Relaxed structures: V2Nb2S5Se3

In V2Nb2S5Se3, the spins of the V atoms were started parallel, alternating in sign from one plane of V to the next, or absent. Indices refer to the conventional cell of the ordered crystal (Pm). The atoms, the lattice and the sizes of the moments relaxed in each state.

V2Nb2S5Se3 (Pm), spins ferromagnetic, relaxed in rev-vdW-DF2 (VASP):
{"group": "Pm", "cell": {"a": 5.766, "b": 3.322, "c": 11.935, "beta": 90.41}, "sites": [["Nb", "1b", 0.5078, 0.5, 0.5026], ["Nb", "1b", 0.5089, 0.5, 0.9927], ["S", "1a", 0.6703, 0, 0.3742], ["S", "1a", 0.6785, 0, 0.8658], ["S", "1b", 0.1574, 0.5, 0.8754], ["S", "1b", 0.8447, 0.5, 0.626], ["S", "1b", 0.8478, 0.5, 0.1175], ["Se", "1a", 0.3207, 0, 0.6427], ["Se", "1a", 0.3295, 0, 0.1355], ["Se", "1b", 0.1515, 0.5, 0.3689], ["V", "1a", 0.9849, 0, 0.5035], ["V", "1a", 0.998, 0, 0.9952]]}

V2Nb2S5Se3 (Pm), spins alternating (001) planes, relaxed in rev-vdW-DF2 (VASP):
{"group": "Pm", "cell": {"a": 5.767, "b": 3.32, "c": 11.946, "beta": 90.4}, "sites": [["Nb", "1b", 0.4908, 0.5, 0.0075], ["Nb", "1b", 0.4928, 0.5, 0.4973], ["S", "1a", 0.3211, 0, 0.1342], ["S", "1a", 0.3299, 0, 0.6257], ["S", "1b", 0.152, 0.5, 0.8827], ["S", "1b", 0.1556, 0.5, 0.374], ["S", "1b", 0.8422, 0.5, 0.1247], ["Se", "1a", 0.6701, 0, 0.8647], ["Se", "1a", 0.6797, 0, 0.3573], ["Se", "1b", 0.8489, 0.5, 0.631], ["V", "1a", 0.0014, 0, 0.0048], ["V", "1a", 0.0155, 0, 0.4963]]}

V2Nb2S5Se3 (Pm), no spin, relaxed in rev-vdW-DF2 (VASP):
{"group": "Pm", "cell": {"a": 5.742, "b": 3.312, "c": 11.965, "beta": 90.48}, "sites": [["Nb", "1b", 0.5063, 0.5, 0.5027], ["Nb", "1b", 0.5097, 0.5, 0.9924], ["S", "1a", 0.67, 0, 0.3746], ["S", "1a", 0.68, 0, 0.8657], ["S", "1b", 0.1572, 0.5, 0.8751], ["S", "1b", 0.8447, 0.5, 0.6259], ["S", "1b", 0.8492, 0.5, 0.1172], ["Se", "1a", 0.3198, 0, 0.6432], ["Se", "1a", 0.3293, 0, 0.1353], ["Se", "1b", 0.1502, 0.5, 0.3687], ["V", "1a", 0.9844, 0, 0.5039], ["V", "1a", 0.9992, 0, 0.9953]]}
